Relaxed structures: YAlWO6

In YAlWO6, every O atom was replaced by S or Se. Each began in the structure of YAlWO6, and the atoms and the lattice relaxed within its symmetry.

YAlWS6 (P312), relaxed in PBEsol:
{"group": "P312", "cell": {"a": 6.161, "c": 5.702}, "sites": [["Al", "1d", "1/3", "2/3", 0.5], ["S", "6l", 0.3691, 0.0019, 0.7368], ["W", "1f", "2/3", "1/3", 0.5], ["Y", "1a", 0, 0, 0]]}

YAlWSe6 (P312), relaxed in r2SCAN:
{"group": "P312", "cell": {"a": 6.538, "c": 6.001}, "sites": [["Al", "1d", "1/3", "2/3", 0.5], ["Se", "6l", 0.3675, 0.0025, 0.7373], ["W", "1f", "2/3", "1/3", 0.5], ["Y", "1a", 0, 0, 0]]}

YAlWSe6 (P312), relaxed in PBEsol:
{"group": "P312", "cell": {"a": 6.532, "c": 5.8}, "sites": [["Al", "1d", "1/3", "2/3", 0.5], ["Se", "6l", 0.3718, 0.0034, 0.7463], ["W", "1f", "2/3", "1/3", 0.5], ["Y", "1a", 0, 0, 0]]}
